Relaxed structures: SnGeSe2

In SnGeSe2, a fraction x of the Sn atoms was replaced by Pb. Every composition used one cell of 8 atoms with 2 of these sites, and the atoms and the lattice relaxed.

SnGeSe2 (P21/m), relaxed in rVV10 (our DFT code):
{"group": "P2_1/m", "cell": {"a": 4.538, "b": 4.102, "c": 11.639, "beta": 90.78}, "sites": [["Ge", "2e", 0.1343, 0.25, 0.8761], ["Se", "2e", 0.0304, 0.25, 0.6532], ["Se", "2e", 0.4891, 0.25, 0.1372], ["Sn", "2e", 0.3913, 0.25, 0.3743]]}

SnGeSe2 (P21/m), relaxed in r2SCAN+rVV10 (our DFT code):
{"group": "P2_1/m", "cell": {"a": 4.557, "b": 3.967, "c": 11.327, "beta": 90.39}, "sites": [["Ge", "2e", 0.1245, 0.25, 0.8782], ["Se", "2e", 0.0131, 0.25, 0.6558], ["Se", "2e", 0.4899, 0.75, 0.8599], ["Sn", "2e", 0.3965, 0.25, 0.377]]}

SnGeSe2 (P21/m), relaxed in LDA (CP2K):
{"group": "P2_1/m", "cell": {"a": 4.341, "b": 3.964, "c": 11.079, "beta": 90.54}, "sites": [["Ge", "2e", 0.1207, 0.25, 0.8835], ["Se", "2e", 0.0254, 0.25, 0.6547], ["Se", "2e", 0.4962, 0.25, 0.1345], ["Sn", "2e", 0.4026, 0.25, 0.3773]]}

SnPbGe2Se4 (Pm), relaxed in rVV10 (our DFT code):
{"group": "Pm", "cell": {"a": 4.514, "b": 4.144, "c": 11.758, "beta": 90.92}, "sites": [["Ge", "1a", 0.1444, 0, 0.8747], ["Ge", "1b", 0.8493, 0.5, 0.1229], ["Pb", "1b", 0.6086, 0.5, 0.6235], ["Se", "1a", 0.0613, 0, 0.6542], ["Se", "1a", 0.4734, 0, 0.1377], ["Se", "1b", 0.5234, 0.5, 0.8695], ["Se", "1b", 0.9599, 0.5, 0.3472], ["Sn", "1a", 0.3796, 0, 0.3703]]}

SnPbGe2Se4 (Pm), relaxed in r2SCAN+rVV10 (our DFT code):
{"group": "Pm", "cell": {"a": 4.54, "b": 4.005, "c": 11.451, "beta": 90.24}, "sites": [["Ge", "1a", 0.129, 0, 0.8783], ["Ge", "1b", 0.8661, 0.5, 0.1182], ["Pb", "1b", 0.5972, 0.5, 0.6227], ["Se", "1a", 0.0403, 0, 0.6587], ["Se", "1a", 0.5024, 0, 0.1407], ["Se", "1b", 0.496, 0.5, 0.8683], ["Se", "1b", 0.9824, 0.5, 0.3414], ["Sn", "1a", 0.3866, 0, 0.3717]]}

SnPbGe2Se4 (Pm), relaxed in LDA (CP2K):
{"group": "Pm", "cell": {"a": 4.347, "b": 3.987, "c": 11.17, "beta": 90.4}, "sites": [["Ge", "1a", 0.1235, 0, 0.8832], ["Ge", "1b", 0.8699, 0.5, 0.1141], ["Pb", "1b", 0.6, 0.5, 0.6215], ["Se", "1a", 0.0457, 0, 0.6577], ["Se", "1a", 0.4897, 0, 0.1351], ["Se", "1b", 0.506, 0.5, 0.8713], ["Se", "1b", 0.9712, 0.5, 0.3444], ["Sn", "1a", 0.394, 0, 0.3727]]}

PbGeSe2 (P21/m), relaxed in rVV10 (our DFT code):
{"group": "P2_1/m", "cell": {"a": 4.4, "b": 4.198, "c": 12.078, "beta": 90.54}, "sites": [["Ge", "2e", 0.3174, 0.25, 0.8787], ["Pb", "2e", 0.2469, 0.25, 0.3735], ["Se", "2e", 0.256, 0.25, 0.6361], ["Se", "2e", 0.2883, 0.25, 0.1167]]}

PbGeSe2 (P21/m), relaxed in r2SCAN+rVV10 (our DFT code):
{"group": "P2_1/m", "cell": {"a": 4.366, "b": 4.093, "c": 11.846, "beta": 90.55}, "sites": [["Ge", "2e", 0.3161, 0.25, 0.8784], ["Pb", "2e", 0.2469, 0.25, 0.3736], ["Se", "2e", 0.2596, 0.25, 0.6364], ["Se", "2e", 0.3004, 0.25, 0.1169]]}

PbGeSe2 (P21/m), relaxed in LDA (CP2K):
{"group": "P2_1/m", "cell": {"a": 4.181, "b": 4.051, "c": 11.616, "beta": 90.01}, "sites": [["Ge", "2e", 0.31, 0.75, 0.1219], ["Pb", "2e", 0.2488, 0.75, 0.6268], ["Se", "2e", 0.2546, 0.75, 0.3606], ["Se", "2e", 0.2757, 0.75, 0.8822]]}
